Relaxed structures: Ti4N3

In Ti4N3, every Ti atom was replaced by Cr or Mo. Each began in the structure of Ti4N3, and the atoms and the lattice relaxed within its symmetry.

Ti4N3 (I4/mmm), relaxed in N12 (VASP):
{"group": "I4/mmm", "cell": {"a": 4.165, "c": 8.422}, "sites": [["N", "2a", 0, 0, 0], ["N", "4d", 0, 0.5, 0.25], ["Ti", "4c", 0, 0.5, 0], ["Ti", "4e", 0, 0, 0.2345]]}

Mo4N3 (I4/mmm), unstable to distortion according to a learned potential, relaxed in r2SCAN (VASP):
{"group": "I4/mmm", "cell": {"a": 4.269, "c": 8.449}, "sites": [["Mo", "4c", 0, 0.5, 0], ["Mo", "4e", 0, 0, 0.2699], ["N", "2a", 0, 0, 0], ["N", "4d", 0, 0.5, 0.25]]}

Mo4N3 (I4/mmm), unstable to distortion according to a learned potential, relaxed in N12 (VASP):
{"group": "I4/mmm", "cell": {"a": 4.225, "c": 8.387}, "sites": [["Mo", "4c", 0, 0.5, 0], ["Mo", "4e", 0, 0, 0.2618], ["N", "2a", 0, 0, 0], ["N", "4d", 0, 0.5, 0.25]]}

Mo4N3 (I4/mmm), held on the lattice of Ti4N3, relaxed in r2SCAN (VASP):
{"group": "I4/mmm", "cell": {"a": 4.215, "c": 8.513}, "sites": [["Mo", "4c", 0, 0.5, 0], ["Mo", "4e", 0, 0, 0.2692], ["N", "2a", 0, 0, 0], ["N", "4d", 0, 0.5, 0.25]]}

Mo4N3 (I4/mmm), held on the lattice of Ti4N3, relaxed in PBEsol (GPAW):
{"group": "I4/mmm", "cell": {"a": 4.186, "c": 8.457}, "sites": [["Mo", "4c", 0, 0.5, 0], ["Mo", "4e", 0, 0, 0.2631], ["N", "2a", 0, 0, 0], ["N", "4d", 0, 0.5, 0.25]]}

Mo4N3 (I4/mmm), held on the lattice of Ti4N3, relaxed in N12 (VASP):
{"group": "I4/mmm", "cell": {"a": 4.165, "c": 8.422}, "sites": [["Mo", "4c", 0, 0.5, 0], ["Mo", "4e", 0, 0, 0.2622], ["N", "2a", 0, 0, 0], ["N", "4d", 0, 0.5, 0.25]]}
